Crystal record: Sc4Pd3 (R-3m)

This crystal was built from Sc4Ir3 (R-3m) by replacing Ir by Pd.

Method
The DFT code relaxed the cell in r2SCAN, with the DFT code's soft PAW datasets, plane waves to 500 eV, Gaussian smearing of 0.1 eV. A copy was also relaxed with the hybrid HSE06, PBEsol and the machine-learned potential SevenNet-0.

Computing times, on virtual CPUs of a shared AMD EPYC server
Method | k-points | One run
r2SCAN | 11×11×11 | 1.8 min on 1 CPU
PBEsol | 11×11×11 | 61 s on 1 CPU
r2SCAN (second run) | 11×11×11 | 91 s on 1 CPU
HSE06 | 9×9×9 | 75 s on 16 CPUs
SevenNet-0 | n/a | under 1 s on 1 CPU
One run is the wall time to compute the 7-atom cell from scratch, at fixed geometry with those k-points, plus any analysis of its bands, orbitals and charges, which differs between methods.

HSE06 tends to make a metal's bands too wide and its moments too large, so a GGA is often nearer to measurement. The density of states is a broadened average over interpolated bands, and can be 20% or more from the value at the Fermi level itself.

Structure
Trigonal, R-3m (No. 166, hexagonal axes), with a = 4.615 Å, c = 22.455 Å
Sc 6c (0, 0, 0.1271), 6c (0, 0, 0.3780)
Pd 3a (0, 0, 0), 6c (0, 0, 0.2523)

Stability
At 0 K, PBEsol finds no imaginary vibration at the zone centre.

Properties
Property | r2SCAN | HSE06 | PBEsol | SevenNet-0
Formation energy (eV/atom) | −0.766 | −0.872 | −0.722 | −0.765
Volume per atom (Å³) | 19.72 | 19.83 | 19.21 | 20.14
Bulk modulus (GPa) | 96 | 95 | 99 | 90
Density of states at E_F (states/eV per atom) | 0.70 | 0.54 | 0.84 | n/a
Shear modulus (GPa) | 35 | 37 | 35 | 15
Debye temperature from elasticity (K) | 300 | 307 | 297 | 198
Highest phonon at Γ (cm⁻¹) | n/a | 250 | 243 | 175

It has no band gap in r2SCAN. It has none in HSE06 either.